Relaxed structures: InN

In InN, every In atom was replaced by B, Sc or Ga. Each began in the structure of InN, and the atoms and the lattice relaxed within its symmetry.

ScN (Fm-3m), held on the lattice of InN, relaxed in r2SCAN (VASP):
{"group": "Fm-3m", "cell": {"a": 4.662}, "sites": [["N", "4a", 0, 0, 0], ["Sc", "4b", 0, 0, 0.5]]}

ScN (Fm-3m), held on the lattice of InN, relaxed in PBEsol (VASP):
{"group": "Fm-3m", "cell": {"a": 4.65}, "sites": [["N", "4a", 0, 0, 0], ["Sc", "4b", 0, 0, 0.5]]}

ScN (Fm-3m), held on the lattice of InN, relaxed in LDA (CP2K):
{"group": "Fm-3m", "cell": {"a": 4.629}, "sites": [["N", "4a", 0, 0, 0], ["Sc", "4b", 0, 0, 0.5]]}
